Relaxed structures: Co2FeSi

In Co2FeSi, one Co atom in 16 was replaced by Mn, Ni or Ir. All runs used one cell of 32 atoms, in which the atoms and the lattice relaxed.

Mn substituting for Co in Co2FeSi (Fm-3m), 1 in 16, spin-polarized, relaxed in r2SCAN:
{"group": "F-43m", "cell": {"a": 11.186}, "sites": [["Co", "4b", 0, 0, 0.5], ["Co", "4c", 0.25, 0.25, 0.25], ["Co", "4d", 0.25, 0.25, 0.75], ["Co", "24f", 0, 0, 0.2516], ["Co", "24g", 0.0006, 0.25, 0.75], ["Fe", "16e", 0.1247, 0.1247, 0.1247], ["Fe", "16e", 0.125, 0.125, 0.625], ["Mn", "4a", 0, 0, 0], ["Si", "16e", 0.124, 0.124, 0.876], ["Si", "16e", 0.1257, 0.1257, 0.3743]]}

Mn substituting for Co in Co2FeSi (Fm-3m), 1 in 16, spin-polarized, relaxed in PBEsol:
{"group": "F-43m", "cell": {"a": 11.104}, "sites": [["Co", "4b", 0, 0, 0.5], ["Co", "4c", 0.25, 0.25, 0.25], ["Co", "4d", 0.25, 0.25, 0.75], ["Co", "24f", 0, 0, 0.2509], ["Co", "24g", 0.0001, 0.25, 0.75], ["Fe", "16e", 0.1245, 0.1245, 0.1245], ["Fe", "16e", 0.125, 0.125, 0.625], ["Mn", "4a", 0, 0, 0], ["Si", "16e", 0.1247, 0.1247, 0.8753], ["Si", "16e", 0.1253, 0.1253, 0.3747]]}

Ni substituting for Co in Co2FeSi (Fm-3m), 1 in 16, spin-polarized, relaxed in r2SCAN:
{"group": "F-43m", "cell": {"a": 11.194}, "sites": [["Co", "4b", 0, 0, 0.5], ["Co", "4c", 0.25, 0.25, 0.25], ["Co", "4d", 0.25, 0.25, 0.75], ["Co", "24f", 0, 0, 0.2507], ["Co", "24g", 0.0005, 0.25, 0.75], ["Fe", "16e", 0.1251, 0.1251, 0.6251], ["Fe", "16e", 0.1254, 0.1254, 0.1254], ["Ni", "4a", 0, 0, 0], ["Si", "16e", 0.1241, 0.1241, 0.8759], ["Si", "16e", 0.1252, 0.1252, 0.3748]]}

Ni substituting for Co in Co2FeSi (Fm-3m), 1 in 16, spin-polarized, relaxed in PBEsol:
{"group": "F-43m", "cell": {"a": 11.103}, "sites": [["Co", "4b", 0, 0, 0.5], ["Co", "4c", 0.25, 0.25, 0.25], ["Co", "4d", 0.25, 0.25, 0.75], ["Co", "24f", 0, 0, 0.2514], ["Co", "24g", 0.0005, 0.25, 0.75], ["Fe", "16e", 0.1251, 0.1251, 0.6251], ["Fe", "16e", 0.1252, 0.1252, 0.1252], ["Ni", "4a", 0, 0, 0], ["Si", "16e", 0.1237, 0.1237, 0.8763], ["Si", "16e", 0.1251, 0.1251, 0.3749]]}

Ir substituting for Co in Co2FeSi (Fm-3m), 1 in 16, spin-polarized, relaxed in r2SCAN:
{"group": "F-43m", "cell": {"a": 11.262}, "sites": [["Co", "4b", 0, 0, 0.5], ["Co", "4c", 0.25, 0.25, 0.25], ["Co", "4d", 0.25, 0.25, 0.75], ["Co", "24f", 0, 0, 0.2507], ["Co", "24g", 0.0004, 0.25, 0.75], ["Fe", "16e", 0.1249, 0.1249, 0.6249], ["Fe", "16e", 0.1289, 0.1289, 0.1289], ["Ir", "4a", 0, 0, 0], ["Si", "16e", 0.1242, 0.1242, 0.3758], ["Si", "16e", 0.127, 0.127, 0.873]]}

Ir substituting for Co in Co2FeSi (Fm-3m), 1 in 16, spin-polarized, relaxed in PBEsol:
{"group": "F-43m", "cell": {"a": 11.154}, "sites": [["Co", "4b", 0, 0, 0.5], ["Co", "4c", 0.25, 0.25, 0.25], ["Co", "4d", 0.25, 0.25, 0.75], ["Co", "24f", 0, 0, 0.2491], ["Co", "24g", 0.0012, 0.25, 0.75], ["Fe", "16e", 0.1242, 0.1242, 0.6242], ["Fe", "16e", 0.13, 0.13, 0.13], ["Ir", "4a", 0, 0, 0], ["Si", "16e", 0.1242, 0.1242, 0.3758], ["Si", "16e", 0.1277, 0.1277, 0.8723]]}
